Relaxed structures: Ni2ZrSnO6

In Ni2ZrSnO6, the spins of the Ni atoms were started parallel, alternating in sign from one plane of Ni to the next, or absent. The atoms, the lattice and the sizes of the moments relaxed in each state.

Ni2ZrSnO6 (R3), spins ferromagnetic, relaxed in PBEsol (GPAW):
{"group": "R3", "cell": {"a": 5.191, "c": 14.13}, "sites": [["Ni", "3a", 0, 0, 0.0006], ["Ni", "3a", 0, 0, 0.4971], ["O", "9b", 0.0044, 0.6983, 0.6015], ["O", "9b", 0.0285, 0.3618, 0.7664], ["Sn", "3a", 0, 0, 0.701], ["Zr", "3a", 0, 0, 0.204]]}

Ni2ZrSnO6 (R3), spins alternating (0001) planes, relaxed in r2SCAN (VASP):
{"group": "R3", "cell": {"a": 5.216, "c": 14.2}, "sites": [["Ni", "3a", 0, 0, 0.502], ["Ni", "3a", 0, 0, 0.9985], ["O", "9b", 0.0001, 0.305, 0.9008], ["O", "9b", 0.0337, 0.6712, 0.0656], ["Sn", "3a", 0, 0, 0.2986], ["Zr", "3a", 0, 0, 0.7952]]}

Ni2ZrSnO6 (R3), spins alternating (0001) planes, relaxed in PBEsol (GPAW):
{"group": "R3", "cell": {"a": 5.17, "c": 14.166}, "sites": [["Ni", "3a", 0, 0, 0.0033], ["Ni", "3a", 0, 0, 0.5002], ["O", "9b", 0.0055, 0.3077, 0.0986], ["O", "9b", 0.0091, 0.7007, 0.6006], ["Sn", "3a", 0, 0, 0.7013], ["Zr", "3a", 0, 0, 0.204]]}

Ni2ZrSnO6 (R3), no spin, relaxed in r2SCAN (VASP):
{"group": "R3", "cell": {"a": 5.157, "c": 14.273}, "sites": [["Ni", "3a", 0, 0, 0.4984], ["Ni", "3a", 0, 0, 0.9946], ["O", "9b", 0.034, 0.3559, 0.5692], ["O", "9b", 0.0369, 0.6819, 0.0661], ["Sn", "3a", 0, 0, 0.2989], ["Zr", "3a", 0, 0, 0.7957]]}

Ni2ZrSnO6 (R3), no spin, relaxed in PBEsol (GPAW):
{"group": "R3", "cell": {"a": 5.129, "c": 14.223}, "sites": [["Ni", "3a", 0, 0, 0.4976], ["Ni", "3a", 0, 0, 0.9946], ["O", "9b", 0.0365, 0.3546, 0.5693], ["O", "9b", 0.0367, 0.6834, 0.0662], ["Sn", "3a", 0, 0, 0.2985], ["Zr", "3a", 0, 0, 0.7962]]}
